Relaxed structures: HfNb2CN2

In HfNb2CN2, every Nb atom was replaced by V, Mo or Ta. Each began in the structure of HfNb2CN2, and the atoms and the lattice relaxed within its symmetry.

HfNb2CN2 (I4mm), relaxed in optB88-vdW (VASP):
{"group": "I4mm", "cell": {"a": 3.161, "c": 13.642}, "sites": [["C", "2a", 0, 0, 0.0025], ["Hf", "2a", 0, 0, 0.1635], ["N", "2a", 0, 0, 0.3296], ["N", "2a", 0, 0, 0.6685], ["Nb", "2a", 0, 0, 0.4927], ["Nb", "2a", 0, 0, 0.8433]]}

HfNb2CN2 (I4mm), relaxed in optPBE-vdW (VASP):
{"group": "I4mm", "cell": {"a": 3.168, "c": 13.691}, "sites": [["C", "2a", 0, 0, 0.0025], ["Hf", "2a", 0, 0, 0.1633], ["N", "2a", 0, 0, 0.3295], ["N", "2a", 0, 0, 0.6685], ["Nb", "2a", 0, 0, 0.4925], ["Nb", "2a", 0, 0, 0.8437]]}

HfNb2CN2 (I4mm), relaxed in r2SCAN+D3(BJ)+SOC (our DFT code):
{"group": "I4mm", "cell": {"a": 3.141, "c": 13.59}, "sites": [["C", "2a", 0, 0, 0.003], ["Hf", "2a", 0, 0, 0.1631], ["N", "2a", 0, 0, 0.329], ["N", "2a", 0, 0, 0.6689], ["Nb", "2a", 0, 0, 0.4919], ["Nb", "2a", 0, 0, 0.844]]}

HfNb2CN2 (I4mm), relaxed in HSE12s+SOC (our DFT code):
{"group": "I4mm", "cell": {"a": 3.128, "c": 13.595}, "sites": [["C", "2a", 0, 0, 0.0027], ["Hf", "2a", 0, 0, 0.163], ["N", "2a", 0, 0, 0.3293], ["N", "2a", 0, 0, 0.6694], ["Nb", "2a", 0, 0, 0.4911], ["Nb", "2a", 0, 0, 0.8445]]}

HfV2CN2 (I4mm), relaxed in PBEsol (our DFT code):
{"group": "I4mm", "cell": {"a": 3.009, "c": 12.974}, "sites": [["C", "2a", 0, 0, 0.9955], ["Hf", "2a", 0, 0, 0.1652], ["N", "2a", 0, 0, 0.3365], ["N", "2a", 0, 0, 0.6694], ["V", "2a", 0, 0, 0.4886], ["V", "2a", 0, 0, 0.8449]]}

HfV2CN2 (I4mm), relaxed in optPBE-vdW (VASP):
{"group": "I4mm", "cell": {"a": 3.043, "c": 13.198}, "sites": [["C", "2a", 0, 0, 0.9962], ["Hf", "2a", 0, 0, 0.1649], ["N", "2a", 0, 0, 0.3354], ["N", "2a", 0, 0, 0.6698], ["V", "2a", 0, 0, 0.4875], ["V", "2a", 0, 0, 0.8462]]}

HfV2CN2 (I4mm), relaxed in r2SCAN+D3(BJ)+SOC (our DFT code):
{"group": "I4mm", "cell": {"a": 3.012, "c": 13.063}, "sites": [["C", "2a", 0, 0, 0.9962], ["Hf", "2a", 0, 0, 0.1646], ["N", "2a", 0, 0, 0.3354], ["N", "2a", 0, 0, 0.6705], ["V", "2a", 0, 0, 0.4872], ["V", "2a", 0, 0, 0.8462]]}

HfV2CN2 (I4mm), relaxed in HSE06 (our DFT code):
{"group": "I4mm", "cell": {"a": 3.002, "c": 13.152}, "sites": [["C", "2a", 0, 0, 0.9966], ["Hf", "2a", 0, 0, 0.1643], ["N", "2a", 0, 0, 0.3349], ["N", "2a", 0, 0, 0.6718], ["V", "2a", 0, 0, 0.4847], ["V", "2a", 0, 0, 0.8477]]}

HfV2CN2 (I4mm), relaxed in HSE12s+SOC (our DFT code):
{"group": "I4mm", "cell": {"a": 2.992, "c": 13.144}, "sites": [["C", "2a", 0, 0, 0.9968], ["Hf", "2a", 0, 0, 0.1646], ["N", "2a", 0, 0, 0.3346], ["N", "2a", 0, 0, 0.6725], ["V", "2a", 0, 0, 0.4835], ["V", "2a", 0, 0, 0.848]]}

HfMo2CN2 (I4mm), unstable to distortion according to a learned potential, relaxed in PBEsol (our DFT code):
{"group": "I4mm", "cell": {"a": 3.074, "c": 13.668}, "sites": [["C", "2a", 0, 0, 0.0015], ["Hf", "2a", 0, 0, 0.1639], ["Mo", "2a", 0, 0, 0.4947], ["Mo", "2a", 0, 0, 0.8564], ["N", "2a", 0, 0, 0.3247], ["N", "2a", 0, 0, 0.6588]]}

HfMo2CN2 (I4mm), unstable to distortion according to a learned potential, relaxed in optPBE-vdW (VASP):
{"group": "I4mm", "cell": {"a": 3.097, "c": 14.075}, "sites": [["C", "2a", 0, 0, 0.0026], ["Hf", "2a", 0, 0, 0.1638], ["Mo", "2a", 0, 0, 0.4965], ["Mo", "2a", 0, 0, 0.86], ["N", "2a", 0, 0, 0.3202], ["N", "2a", 0, 0, 0.6568]]}

HfMo2CN2 (I4mm), unstable to distortion according to a learned potential, relaxed in r2SCAN+D3(BJ)+SOC (our DFT code):
{"group": "I4mm", "cell": {"a": 3.069, "c": 13.895}, "sites": [["C", "2a", 0, 0, 0.0028], ["Hf", "2a", 0, 0, 0.1643], ["Mo", "2a", 0, 0, 0.4955], ["Mo", "2a", 0, 0, 0.8597], ["N", "2a", 0, 0, 0.3207], ["N", "2a", 0, 0, 0.6571]]}

HfMo2CN2 (I4mm), unstable to distortion according to a learned potential, relaxed in HSE06 (our DFT code):
{"group": "I4mm", "cell": {"a": 3.06, "c": 13.957}, "sites": [["C", "2a", 0, 0, 0.0021], ["Hf", "2a", 0, 0, 0.1641], ["Mo", "2a", 0, 0, 0.496], ["Mo", "2a", 0, 0, 0.8612], ["N", "2a", 0, 0, 0.321], ["N", "2a", 0, 0, 0.6556]]}

HfMo2CN2 (I4mm), unstable to distortion according to a learned potential, relaxed in HSE12s+SOC (our DFT code):
{"group": "I4mm", "cell": {"a": 3.056, "c": 13.884}, "sites": [["C", "2a", 0, 0, 0.002], ["Hf", "2a", 0, 0, 0.1642], ["Mo", "2a", 0, 0, 0.4952], ["Mo", "2a", 0, 0, 0.8608], ["N", "2a", 0, 0, 0.3217], ["N", "2a", 0, 0, 0.6561]]}

HfTa2CN2 (I4mm), relaxed in PBEsol (our DFT code):
{"group": "I4mm", "cell": {"a": 3.133, "c": 13.444}, "sites": [["C", "2a", 0, 0, 0.0011], ["Hf", "2a", 0, 0, 0.1623], ["N", "2a", 0, 0, 0.3307], ["N", "2a", 0, 0, 0.6692], ["Ta", "2a", 0, 0, 0.4948], ["Ta", "2a", 0, 0, 0.842]]}

HfTa2CN2 (I4mm), relaxed in optB88-vdW (VASP):
{"group": "I4mm", "cell": {"a": 3.16, "c": 13.605}, "sites": [["C", "2a", 0, 0, 0.0018], ["Hf", "2a", 0, 0, 0.1621], ["N", "2a", 0, 0, 0.3298], ["N", "2a", 0, 0, 0.6692], ["Ta", "2a", 0, 0, 0.4941], ["Ta", "2a", 0, 0, 0.843]]}

HfTa2CN2 (I4mm), relaxed in optPBE-vdW (VASP):
{"group": "I4mm", "cell": {"a": 3.168, "c": 13.653}, "sites": [["C", "2a", 0, 0, 0.0018], ["Hf", "2a", 0, 0, 0.1619], ["N", "2a", 0, 0, 0.3296], ["N", "2a", 0, 0, 0.6693], ["Ta", "2a", 0, 0, 0.4939], ["Ta", "2a", 0, 0, 0.8434]]}

HfTa2CN2 (I4mm), relaxed in r2SCAN+D3(BJ)+SOC (our DFT code):
{"group": "I4mm", "cell": {"a": 3.133, "c": 13.533}, "sites": [["C", "2a", 0, 0, 0.0022], ["Hf", "2a", 0, 0, 0.1617], ["N", "2a", 0, 0, 0.3293], ["N", "2a", 0, 0, 0.67], ["Ta", "2a", 0, 0, 0.493], ["Ta", "2a", 0, 0, 0.8438]]}

HfTa2CN2 (I4mm), relaxed in HSE06 (our DFT code):
{"group": "I4mm", "cell": {"a": 3.133, "c": 13.598}, "sites": [["C", "2a", 0, 0, 0.0022], ["Hf", "2a", 0, 0, 0.1614], ["N", "2a", 0, 0, 0.3293], ["N", "2a", 0, 0, 0.6705], ["Ta", "2a", 0, 0, 0.4923], ["Ta", "2a", 0, 0, 0.8443]]}

HfTa2CN2 (I4mm), relaxed in HSE12s+SOC (our DFT code):
{"group": "I4mm", "cell": {"a": 3.128, "c": 13.569}, "sites": [["C", "2a", 0, 0, 0.0022], ["Hf", "2a", 0, 0, 0.1616], ["N", "2a", 0, 0, 0.3293], ["N", "2a", 0, 0, 0.6706], ["Ta", "2a", 0, 0, 0.4921], ["Ta", "2a", 0, 0, 0.8441]]}

HfMo2CN2 (I4mm), held on the lattice of HfNb2CN2, relaxed in r2SCAN (our DFT code):
{"group": "I4mm", "cell": {"a": 3.151, "c": 13.648}, "sites": [["C", "2a", 0, 0, 0.0007], ["Hf", "2a", 0, 0, 0.164], ["Mo", "2a", 0, 0, 0.4929], ["Mo", "2a", 0, 0, 0.8556], ["N", "2a", 0, 0, 0.3259], ["N", "2a", 0, 0, 0.6609]]}

HfMo2CN2 (I4mm), held on the lattice of HfNb2CN2, relaxed in PBEsol (our DFT code):
{"group": "I4mm", "cell": {"a": 3.135, "c": 13.494}, "sites": [["C", "2a", 0, 0, 0.0001], ["Hf", "2a", 0, 0, 0.1639], ["Mo", "2a", 0, 0, 0.4916], ["Mo", "2a", 0, 0, 0.8517], ["N", "2a", 0, 0, 0.3294], ["N", "2a", 0, 0, 0.6633]]}

HfMo2CN2 (I4mm), held on the lattice of HfNb2CN2, relaxed in optPBE-vdW (VASP):
{"group": "I4mm", "cell": {"a": 3.168, "c": 13.693}, "sites": [["C", "2a", 0, 0, 0.0006], ["Hf", "2a", 0, 0, 0.1639], ["Mo", "2a", 0, 0, 0.4928], ["Mo", "2a", 0, 0, 0.8543], ["N", "2a", 0, 0, 0.3266], ["N", "2a", 0, 0, 0.6617]]}

HfMo2CN2 (I4mm), held on the lattice of HfNb2CN2, relaxed in r2SCAN+D3(BJ)+SOC (our DFT code):
{"group": "I4mm", "cell": {"a": 3.141, "c": 13.59}, "sites": [["C", "2a", 0, 0, 0.0008], ["Hf", "2a", 0, 0, 0.164], ["Mo", "2a", 0, 0, 0.4925], ["Mo", "2a", 0, 0, 0.8547], ["N", "2a", 0, 0, 0.3263], ["N", "2a", 0, 0, 0.6616]]}

HfMo2CN2 (I4mm), held on the lattice of HfNb2CN2, relaxed in HSE06 (our DFT code):
{"group": "I4mm", "cell": {"a": 3.134, "c": 13.621}, "sites": [["C", "2a", 0, 0, 0.0003], ["Hf", "2a", 0, 0, 0.1638], ["Mo", "2a", 0, 0, 0.4925], ["Mo", "2a", 0, 0, 0.8572], ["N", "2a", 0, 0, 0.3261], ["N", "2a", 0, 0, 0.66]]}

HfMo2CN2 (I4mm), held on the lattice of HfNb2CN2, relaxed in HSE12s+SOC (our DFT code):
{"group": "I4mm", "cell": {"a": 3.128, "c": 13.596}, "sites": [["C", "2a", 0, 0, 0.0001], ["Hf", "2a", 0, 0, 0.1638], ["Mo", "2a", 0, 0, 0.4921], ["Mo", "2a", 0, 0, 0.8572], ["N", "2a", 0, 0, 0.3263], ["N", "2a", 0, 0, 0.6605]]}
